Relaxed structures: Be17Zr2

In Be17Zr2, one Zr atom in 4 was replaced by Na, Ti or Y. All runs used one cell of 38 atoms, in which the atoms and the lattice relaxed.

Be17Zr2 (R-3m), relaxed in r2SCAN:
{"group": "R-3m", "cell": {"a": 7.512, "c": 10.97}, "sites": [["Be", "6c", 0, 0, 0.0964], ["Be", "9d", 0, 0.5, 0.5], ["Be", "18f", 0, 0.2866, 0], ["Be", "18h", 0.0014, 0.5007, 0.1578], ["Zr", "6c", 0, 0, 0.3376]]}

Na substituting for Zr in Be17Zr2 (R-3m), 1 in 4, relaxed in r2SCAN:
{"group": "R3m", "cell": {"a": 7.535, "c": 22.024}, "sites": [["Be", "3a", 0, 0, 0.0479], ["Be", "3a", 0, 0, 0.4516], ["Be", "3a", 0, 0, 0.5485], ["Be", "3a", 0, 0, 0.9515], ["Be", "9b", 0.0027, 0.5014, 0.5792], ["Be", "9b", 0.005, 0.5025, 0.42], ["Be", "9b", 0.1674, 0.3349, 0.4128], ["Be", "9b", 0.1677, 0.3354, 0.5824], ["Be", "9b", 0.1706, 0.3411, 0.2561], ["Be", "9b", 0.1709, 0.3419, 0.0821], ["Be", "18c", 0.0442, 0.3769, 0.1665], ["Be", "18c", 0.0491, 0.3819, 0.667], ["Na", "3a", 0, 0, 0.1709], ["Zr", "3a", 0, 0, 0.331], ["Zr", "3a", 0, 0, 0.6689], ["Zr", "3a", 0, 0, 0.8313]]}

Ti substituting for Zr in Be17Zr2 (R-3m), 1 in 4, relaxed in r2SCAN:
{"group": "R3m", "cell": {"a": 7.472, "c": 21.816}, "sites": [["Be", "3a", 0, 0, 0.0497], ["Be", "3a", 0, 0, 0.4518], ["Be", "3a", 0, 0, 0.5482], ["Be", "3a", 0, 0, 0.9521], ["Be", "9b", 0.0006, 0.5003, 0.7502], ["Be", "9b", 0.0024, 0.5012, 0.9207], ["Be", "9b", 0.167, 0.334, 0.5831], ["Be", "9b", 0.1671, 0.3342, 0.7554], ["Be", "9b", 0.1675, 0.335, 0.4126], ["Be", "9b", 0.1691, 0.3382, 0.9111], ["Be", "18c", 0.0001, 0.2866, 0.9999], ["Be", "18c", 0.044, 0.3747, 0.1668], ["Ti", "3a", 0, 0, 0.168], ["Zr", "3a", 0, 0, 0.331], ["Zr", "3a", 0, 0, 0.6689], ["Zr", "3a", 0, 0, 0.8312]]}

Y substituting for Zr in Be17Zr2 (R-3m), 1 in 4, relaxed in r2SCAN:
{"group": "R3m", "cell": {"a": 7.561, "c": 22.098}, "sites": [["Be", "3a", 0, 0, 0.0486], ["Be", "3a", 0, 0, 0.4518], ["Be", "3a", 0, 0, 0.5482], ["Be", "3a", 0, 0, 0.9534], ["Be", "9b", 0.001, 0.5005, 0.9211], ["Be", "9b", 0.0026, 0.5013, 0.078], ["Be", "9b", 0.0034, 0.5017, 0.2505], ["Be", "9b", 0.1667, 0.3335, 0.0836], ["Be", "9b", 0.1683, 0.3366, 0.7535], ["Be", "9b", 0.1688, 0.3375, 0.9133], ["Be", "18c", 0.0003, 0.286, 0.9998], ["Be", "18c", 0.0506, 0.382, 0.1668], ["Y", "3a", 0, 0, 0.8307], ["Zr", "3a", 0, 0, 0.1685], ["Zr", "3a", 0, 0, 0.3316], ["Zr", "3a", 0, 0, 0.6681]]}
